Relaxed structures: PtN2

In PtN2, one Pt atom in 8 was replaced by Cl or Hf. All runs used one cell of 24 atoms, in which the atoms and the lattice relaxed.

Cl substituting for Pt in PtN2 (Pa-3), 1 in 8, relaxed in r2SCAN (VASP):
{"group": "R-3", "cell": {"a": 6.925, "c": 17.002}, "sites": [["Cl", "3a", 0, 0, 0], ["N", "6c", 0, 0, 0.208], ["N", "6c", 0, 0, 0.2911], ["N", "18f", 0.0312, 0.4246, 0.742], ["N", "18f", 0.0534, 0.4487, 0.2368], ["Pt", "3b", 0, 0, 0.5], ["Pt", "9d", 0, 0.5, 0.5], ["Pt", "9e", 0, 0.5, 0]]}

Cl substituting for Pt in PtN2 (Pa-3), 1 in 8, relaxed in PBEsol (VASP):
{"group": "R-3", "cell": {"a": 6.865, "c": 16.835}, "sites": [["Cl", "3a", 0, 0, 0], ["N", "6c", 0, 0, 0.2075], ["N", "6c", 0, 0, 0.2917], ["N", "18f", 0.0342, 0.4256, 0.7412], ["N", "18f", 0.0539, 0.4467, 0.2366], ["Pt", "3b", 0, 0, 0.5], ["Pt", "9d", 0, 0.5, 0.5], ["Pt", "9e", 0, 0.5, 0]]}

Cl substituting for Pt in PtN2 (Pa-3), 1 in 8, relaxed in N12 (VASP):
{"group": "R-3", "cell": {"a": 6.887, "c": 16.916}, "sites": [["Cl", "3a", 0, 0, 0], ["N", "6c", 0, 0, 0.2085], ["N", "6c", 0, 0, 0.2906], ["N", "18f", 0.0284, 0.4231, 0.7428], ["N", "18f", 0.0526, 0.4505, 0.237], ["Pt", "3b", 0, 0, 0.5], ["Pt", "9d", 0, 0.5, 0.5], ["Pt", "9e", 0, 0.5, 0]]}

Hf substituting for Pt in PtN2 (Pa-3), 1 in 8, relaxed in r2SCAN (VASP):
{"group": "R-3", "cell": {"a": 6.891, "c": 16.897}, "sites": [["Hf", "3a", 0, 0, 0], ["N", "6c", 0, 0, 0.2078], ["N", "6c", 0, 0, 0.292], ["N", "18f", 0.0481, 0.4371, 0.7378], ["N", "18f", 0.0527, 0.273, 0.5684], ["Pt", "3b", 0, 0, 0.5], ["Pt", "9d", 0, 0.5, 0.5], ["Pt", "9e", 0, 0.5, 0]]}

Hf substituting for Pt in PtN2 (Pa-3), 1 in 8, relaxed in PBEsol (VASP):
{"group": "R-3", "cell": {"a": 6.851, "c": 16.813}, "sites": [["Hf", "3a", 0, 0, 0], ["N", "6c", 0, 0, 0.2076], ["N", "6c", 0, 0, 0.2922], ["N", "18f", 0.0472, 0.4359, 0.7381], ["N", "18f", 0.0521, 0.2725, 0.5683], ["Pt", "3b", 0, 0, 0.5], ["Pt", "9d", 0, 0.5, 0.5], ["Pt", "9e", 0, 0.5, 0]]}

Hf substituting for Pt in PtN2 (Pa-3), 1 in 8, relaxed in N12 (VASP):
{"group": "R-3", "cell": {"a": 6.836, "c": 16.764}, "sites": [["Hf", "3a", 0, 0, 0], ["N", "6c", 0, 0, 0.2082], ["N", "6c", 0, 0, 0.2917], ["N", "18f", 0.0476, 0.4374, 0.7379], ["N", "18f", 0.0536, 0.2733, 0.5685], ["Pt", "3b", 0, 0, 0.5], ["Pt", "9d", 0, 0.5, 0.5], ["Pt", "9e", 0, 0.5, 0]]}

Hf substituting for Pt in PtN2 (Pa-3), 1 in 8, relaxed in HSE06 (VASP):
{"group": "R-3", "cell": {"a": 6.836, "c": 16.764}, "sites": [["Hf", "3a", 0, 0, 0], ["N", "6c", 0, 0, 0.2076], ["N", "6c", 0, 0, 0.2922], ["N", "18f", 0.0471, 0.4356, 0.7381], ["N", "18f", 0.0517, 0.2727, 0.5683], ["Pt", "3b", 0, 0, 0.5], ["Pt", "9d", 0, 0.5, 0.5], ["Pt", "9e", 0, 0.5, 0]]}
